Crystal record: ZrSi5C5Sn (Cm)

ZrSi5C5Sn was built from GeSi5C5Sn (Cm; itself made from SiC by substitution) by replacing Ge by Zr.

PBEsol: plane-wave DFT (VASP), gave the structure
MACE-MPA-0: machine-learned potential, relaxed for itself

Computing times, on virtual CPUs of a shared server
Method | k-points | One run
PBEsol (VASP) | 10×10×4 | 4.9 min on 2 CPUs
MACE-MPA-0 | n/a | under 1 s on 1 CPU
One run is the wall time to compute the 12-atom cell from scratch, at fixed geometry with those k-points, plus any analysis of its bands, orbitals and charges, which differs between methods.

An atom moved by 0.9 Å as the cell relaxed, so its bonds may not be those that it was built with. The cell's proportions changed by 49% as it relaxed. The density of states is a broadened average over interpolated bands, and can be 20% or more from the value at the Fermi level itself. The formation energy's elemental references include diamond-cubic C.

The crystal is monoclinic, Cm (No. 8), with a = 15.208 Å, b = 3.088 Å, c = 7.463 Å, β = 119.2°. Its sites are C 2a (0.7080, 0, 0.873), 2a (0.7026, 0, 0.440), 2a (0.3981, 0, 0.754), 2a (0.3364, 0, 0.303), 2a (0.0448, 0, 0.523); Si 2a (0.6233, 0, 0.581), 2a (0.2855, 0, 0.493), 2a (0.6064, 0, 0.160), 2a (0.9129, 0, 0.325), 2a (0.2242, 0, 0.034); Zr 2a (0.0292, 0, 0.819); Sn 2a (0.8787, 0, 0.946).

At 0 K, MACE-MPA-0 finds no imaginary vibration in a supercell of 48 atoms. In PBEsol it is unstable against its elements.

Formation energy (eV/atom): PBEsol gives 0.101, MACE-MPA-0 gives 0.091
Volume per atom (Å³): PBEsol gives 12.75, MACE-MPA-0 gives 13.06
Bulk modulus (GPa): MACE-MPA-0 gives 144
Density of states within 0.4 eV of E_F (states/eV per atom): PBEsol gives 0.16

It has no band gap in PBEsol.